Tetragonal Hg3Sn3S2Te4 from first principles

This crystal was derived from Pb3Cd3S2Te4 (P4mm; itself made from PbCdTe2 by substitution) by replacing Cd by Sn, then replacing Pb by Hg.

Method
VASP relaxed the cell in PBEsol, with PBE PAW potentials (S, Sn_d, Te, Hg), a 450 eV cutoff, Gaussian smearing of 0.1 eV. That geometry also served for TASK (VASP). A copy was also relaxed with the machine-learned potential MACE-MPA-0 and r2SCAN (VASP).

Computing times, on virtual CPUs of a shared Intel Xeon server
Method | k-points | One run
PBEsol (VASP) | 7×7×2 | 4.7 min on 1 CPU
r2SCAN (VASP) | 7×7×2 | 4.2 min on 2 CPUs
TASK (VASP) | 7×7×2 | 21 min on 1 CPU
HSE06 (VASP) | 4×4×1 | 4 min on 12 CPUs
HSEsol (VASP) | 4×4×1 | 5.1 min on 12 CPUs
MACE-MPA-0 | n/a | under 1 s on 1 CPU
One run is the wall time to compute the 12-atom cell from scratch, at fixed geometry with those k-points, plus any analysis of its bands, orbitals and charges, which differs between methods.

A machine-learned potential finds that this structure, once disturbed, distorts and gains at least 31 meV per atom. The formation energy's elemental references include the S8 molecule. TASK is a meta-GGA for band gaps, whose exchange depends strongly on the kinetic energy density, with LDA correlation. The density of states is a broadened average over interpolated bands, and can be 20% or more from the value at the Fermi level itself.

Structure
The crystal is tetragonal (P4mm). Its primitive cell in extended XYZ format, in Å:
12
Lattice="4.2525 0 0 0 4.2525 0 0 0 17.8879" pbc="T T T"
S 0 0 14.865
S 2.126 2.126 12.231
Sn 0 0 17.519
Sn 0 0 5.978
Sn 0 0 12.249
Te 0 0 2.8
Te 2.126 2.126 17.603
Te 0 0 9.079
Te 2.126 2.126 5.99
Hg 2.126 2.126 2.931
Hg 2.126 2.126 9.2
Hg 2.126 2.126 14.773

Properties
Formation energy (eV/atom): PBEsol gives −0.182, MACE-MPA-0 gives −0.186, r2SCAN gives −0.176
Volume per atom (Å³): PBEsol gives 26.96, MACE-MPA-0 gives 29.68, r2SCAN gives 28.48
Density of states within 0.4 eV of E_F (states/eV per atom): PBEsol gives 0.34, r2SCAN gives 0.30, TASK gives 0.27

It has no band gap in PBEsol.

Stability
At 0 K, MACE-MPA-0 finds it unstable, with imaginary vibration at the zone centre (down to 112i cm⁻¹).